Relaxed structures: NbWSe4

One point defect at a time was put into strained NbWSe4: Se-on-W antisite; Cu interstitial. The perfect cell has 24 atoms. Its lattice was held, and the atoms relaxed.

NbWSe4 (P-6m2), under -2.4% of biaxial strain in the (0001) plane, relaxed in PBE+D3(BJ):
{"group": "P-6m2", "cell": {"a": 3.268, "c": 12.767}, "sites": [["Nb", "1d", "1/3", "2/3", 0.5], ["Se", "2g", 0, 0, 0.3637], ["Se", "2h", "1/3", "2/3", 0.1322], ["W", "1a", 0, 0, 0]]}

A neutral Se-on-W antisite in NbWSe4 (P-6m2), under -2.4% of biaxial strain in the (0001) plane, 24-atom cell, relaxed in PBE+D3(BJ):
{"group": "Amm2", "cell": {"a": 12.767, "b": 6.535, "c": 11.319}, "sites": [["Nb", "2a", 0, 0, 0.3354], ["Nb", "2a", 0, 0, 0.8353], ["Nb", "4d", 0, 0.2489, 0.5838], ["Se", "2b", 0.5, 0, 0.1051], ["Se", "4c", 0.135, 0, 0.1681], ["Se", "4c", 0.1364, 0, 0.6684], ["Se", "4c", 0.369, 0, 0.3363], ["Se", "4c", 0.3692, 0, 0.8404], ["Se", "8f", 0.1369, 0.2499, 0.4177], ["Se", "8f", 0.3602, 0.2289, 0.5866], ["W", "2b", 0.5, 0, 0.674], ["W", "4e", 0.5, 0.2381, 0.4227]]}

A neutral Cu interstitial in NbWSe4 (P-6m2), under -2.4% of biaxial strain in the (0001) plane, 24-atom cell, relaxed in PBE+D3(BJ):
{"group": "P3m1", "cell": {"a": 6.535, "c": 12.767}, "sites": [["Cu", "1b", "1/3", "2/3", 0.7086], ["Nb", "1b", "1/3", "2/3", 0.489], ["Nb", "3d", 0.3456, 0.1728, 0.4853], ["Se", "1b", "1/3", "2/3", 0.1335], ["Se", "1b", "1/3", "2/3", 0.8816], ["Se", "1c", "2/3", "1/3", 0.3466], ["Se", "1c", "2/3", "1/3", 0.6267], ["Se", "3d", 0.1568, 0.3137, 0.6211], ["Se", "3d", 0.1674, 0.3347, 0.3535], ["Se", "3d", 0.3328, 0.1664, 0.8694], ["Se", "3d", 0.3349, 0.1674, 0.1359], ["W", "1c", "2/3", "1/3", 0.0021], ["W", "3d", 0.1628, 0.3256, 0.0039]]}
